LaGeTaO6 (P-31c)

LaGeTaO6 was derived from LaTiTaO6 (P-31c) by replacing Ti by Ge.

The geometry is from r2SCAN (our DFT code, 500 eV cutoff) under symmetry constraints. Single-point runs followed with G0W0@r2SCAN (VASP). Values from PBEsol (our DFT code) follow a separate relaxation.

Computing times, on virtual CPUs of a shared AMD EPYC server
Method | k-points | One run
r2SCAN (our DFT code) | 5×5×2 | 35 s on 1 CPU
PBEsol (our DFT code) | 5×5×2 | 25 s on 1 CPU
r2SCAN+D3(BJ)-ATM (our DFT code) | 5×5×2 | 16 s on 1 CPU
MVS (VASP) | 5×5×2 | not given
HSE06 (our DFT code) | 3×3×1 | 29 s on 1 CPU
DD-r2SCANH (VASP) | 3×3×1 | not given
G0W0@r2SCAN (VASP) | 3×3×2 | not given
evGW@r2SCAN (VASP) | 3×3×1 | not given
G0W0+BSE (VASP) | 5×5×2 | not given
One run is the wall time to compute the 18-atom cell from scratch, at fixed geometry with those k-points, plus any analysis of its bands, orbitals and charges, which differs between methods. One run of DD-r2SCANH (VASP) leaves out the run for its permittivity. The time of a method with +BSE in its name includes its semilocal bands and screening, but not the run whose gap it borrows.

The G0W0@r2SCAN gap is rough, as its basis and k-mesh aren't fully converged.

Band gap (eV): r2SCAN gives 4.16, G0W0@r2SCAN gives 5.70, PBEsol gives 3.58
Formation energy (eV/atom): r2SCAN gives −2.918, PBEsol gives −2.744
Volume per atom (Å³): r2SCAN gives 13.24, PBEsol gives 13.13
Mean static permittivity: r2SCAN gives 22.6, PBEsol gives 24.0
Bulk modulus (GPa): PBEsol gives 150
Harmonic-mean electron mass (m_e): r2SCAN gives 1.090, PBEsol gives 1.076

In r2SCAN the gap is nearly direct; the valence edge is mainly O p. evGW@r2SCAN tends to overestimate gaps. The self-consistent evGW@r2SCAN in the program VASP gives a band gap of 6.50 eV.

At 0 K, r2SCAN finds no imaginary vibration at the zone centre, though the machine-learned potential MACE-MPA-0 finds a vibration that is very soft or unstable.

data_LaGeTaO6
_symmetry_space_group_name_H-M 'P-31c'
_symmetry_Int_Tables_number 163
_cell_length_a 5.152
_cell_length_b 5.152
_cell_length_c 10.371
_cell_angle_alpha 90
_cell_angle_beta 90
_cell_angle_gamma 120
loop_
_atom_site_label
_atom_site_fract_x
_atom_site_fract_y
_atom_site_fract_z
O1 0.0125 0.3833 0.146
Ge1 0.3333 0.6667 0.25
La1 0 0 0
Ta1 0.6667 0.3333 0.25

La has 6 O at 2.46 Å; Ta has 6 O at 1.99 Å; Ge has 6 O at 1.90 Å.